Relaxed structures: Ni2GeSi

Films of Ni2GeSi with (010) faces were cut to different thicknesses. Each has the bulk's composition, and bare surfaces. Indices refer to the conventional cell of the ordered crystal (Pmn21). The in-plane lattice was held at the bulk's, and all atoms relaxed.

The (010) surface of Ni2GeSi (Pmn21), 5.4 Å film, relaxed in PBE (GPAW):
8
Lattice="5.7423 0 0 0 3.3614 0 0 0 17.7273" pbc="T T F"
Ge 0.475 1.681 6.547
Ni 3.937 1.681 7.572
Ni 1.836 0 7.669
Si 5.237 0 8.439
Si 2.366 1.681 9.288
Ni 4.707 1.681 10.058
Ni 1.066 0 10.156
Ge 3.346 0 11.18

The (010) surface of Ni2GeSi (Pmn21), 10.8 Å film, relaxed in PBE (GPAW):
16
Lattice="5.7423 0 0 0 3.3614 0 0 0 23.133" pbc="T T F"
Ge 0.475 1.681 6.581
Ni 3.987 1.681 7.619
Ni 1.845 0 7.68
Si 5.263 0 8.449
Si 2.377 1.681 9.225
Ni 4.669 1.681 10.124
Ni 1.038 0 10.206
Ge 3.316 0 11.19
Ge 0.445 1.681 11.943
Ni 3.909 1.681 12.927
Ni 1.798 0 13.009
Si 5.248 0 13.908
Si 2.391 1.681 14.684
Ni 1.116 0 15.514
Ni 4.717 1.681 15.453
Ge 3.346 0 16.552

The (010) surface of Ni2GeSi (Pmn21), 16.2 Å film, relaxed in PBE (GPAW):
24
Lattice="5.7423 0 0 0 3.3614 0 0 0 28.5387" pbc="T T F"
Ge 0.473 1.681 6.593
Ni 3.996 1.681 7.636
Ni 1.847 0 7.689
Si 5.267 0 8.466
Si 2.38 1.681 9.227
Ni 1.047 0 10.214
Ni 4.666 1.681 10.157
Ge 3.317 0 11.219
Ge 0.468 1.681 11.933
Ni 1.791 0 13.045
Ni 3.943 1.681 12.958
Si 5.259 0 13.908
Si 2.387 1.681 14.631
Ni 4.663 1.681 15.493
Ni 1.072 0 15.581
Ge 3.34 0 16.606
Ge 0.446 1.681 17.32
Ni 3.918 1.681 18.325
Ni 1.795 0 18.382
Si 5.251 0 19.312
Si 2.396 1.681 20.073
Ni 4.718 1.681 20.85
Ni 1.125 0 20.902
Ge 3.345 0 21.946
